Relaxed structures: FeCo3S8

Biaxial strain was applied to FeCo3S8 in the (0001) plane. Positive strain is tensile. Indices refer to the conventional cell of the ordered crystal (R-3). On the cubic axes of the simpler crystal in which Fe and Co aren't told apart, (0001) is of the type {111}. The atoms and the rest of the lattice relaxed, so that the only stress is the imposed one.

FeCo3S8 (R-3), -2% biaxial strain in the (0001) plane, spin-polarized, relaxed in PBE (Quantum ESPRESSO):
{"group": "R-3", "cell": {"a": 7.587, "c": 9.625}, "sites": [["Co", "9e", 0, 0.5, 0], ["Fe", "3a", 0, 0, 0], ["S", "6c", 0, 0, 0.3858], ["S", "18f", 0.0118, 0.7592, 0.8733]]}

FeCo3S8 (R-3), -1% biaxial strain in the (0001) plane, spin-polarized, relaxed in PBE (Quantum ESPRESSO):
{"group": "R-3", "cell": {"a": 7.665, "c": 9.554}, "sites": [["Co", "9e", 0, 0.5, 0], ["Fe", "3a", 0, 0, 0], ["S", "6c", 0, 0, 0.3865], ["S", "18f", 0.0127, 0.7597, 0.8731]]}

FeCo3S8 (R-3), +1% biaxial strain in the (0001) plane, spin-polarized, relaxed in PBE (Quantum ESPRESSO):
{"group": "R-3", "cell": {"a": 7.82, "c": 9.426}, "sites": [["Co", "9e", 0, 0.5, 0], ["Fe", "3a", 0, 0, 0], ["S", "6c", 0, 0, 0.3872], ["S", "18f", 0.0143, 0.2536, 0.8729]]}

FeCo3S8 (R-3), +2% biaxial strain in the (0001) plane, spin-polarized, relaxed in PBE (Quantum ESPRESSO):
{"group": "R-3", "cell": {"a": 7.897, "c": 9.365}, "sites": [["Co", "9e", 0, 0.5, 0], ["Fe", "3a", 0, 0, 0], ["S", "6c", 0, 0, 0.3872], ["S", "18f", 0.0149, 0.2539, 0.8729]]}

FeCo3S8 (R-3), +2% biaxial strain in the (0001) plane, other dimensions held, spin-polarized, relaxed in PBE (Quantum ESPRESSO):
{"group": "R-3", "cell": {"a": 7.897, "c": 9.482}, "sites": [["Co", "9e", 0, 0.5, 0], ["Fe", "3a", 0, 0, 0], ["S", "6c", 0, 0, 0.388], ["S", "18f", 0.0152, 0.2539, 0.8727]]}
